Computed properties of TaNb3Rh12 (Im-3m)

TaNb3Rh12 was built from TaRh3 (Pm-3m) by replacing 75% of the Ta by Nb in an ordered pattern.

Method
VASP relaxed the cell in r2SCAN, with PBE PAW potentials (Nb_sv, Rh_pv, Ta_pv), a 450 eV cutoff, Gaussian smearing of 0.1 eV. A copy was also relaxed with the machine-learned potential MACE-MPA-0 and MS1 (VASP).

Computing times, on virtual CPUs of a shared Intel Xeon server
Method | k-points | One run
r2SCAN (VASP) | 5×5×5 | 2 min on 4 CPUs
MS1 (VASP) | 5×5×5 | 2.9 min on 4 CPUs
MACE-MPA-0 | n/a | under 1 s on 1 CPU
One run is the wall time to compute the 16-atom cell from scratch, at fixed geometry with those k-points, plus any analysis of its bands, orbitals and charges, which differs between methods.

MS1 is a meta-GGA “made simple”, with one fitted parameter. The density of states is a broadened average over interpolated bands, and can be 20% or more from the value at the Fermi level itself.

Properties
Property | r2SCAN | MACE-MPA-0 | MS1
Formation energy (eV/atom) | −0.592 | −0.544 | −0.621
Volume per atom (Å³) | 14.48 | 14.93 | 14.32
Bulk modulus (GPa) | n/a | 271 | n/a
Density of states within 0.4 eV of E_F (states/eV per atom) | 0.58 | n/a | 0.49

It has no band gap in r2SCAN, and the states at the Fermi level are mainly Rh d.

Stability
At 0 K, MACE-MPA-0 finds no imaginary vibration at the zone centre.

Structure
The crystal is cubic (Im-3m). Its primitive cell in fractional coordinates:
a, b, c = 6.702, 6.702, 6.702 Å; α, β, γ = 109.47°, 109.47°, 109.47°
Rh 0.5 0.25 0.25
Rh 0.5 0.75 0.75
Rh 0 0.25 0.75
Rh 0 0.75 0.25
Rh 0.25 0.75 0
Rh 0.25 0.25 0.5
Rh 0.75 0.75 0.5
Rh 0.75 0.25 0
Rh 0.25 0 0.75
Rh 0.25 0.5 0.25
Rh 0.75 0 0.25
Rh 0.75 0.5 0.75
Nb 0 0 0
Nb 0 0.5 0.5
Nb 0.5 0 0.5
Ta 0.5 0.5 0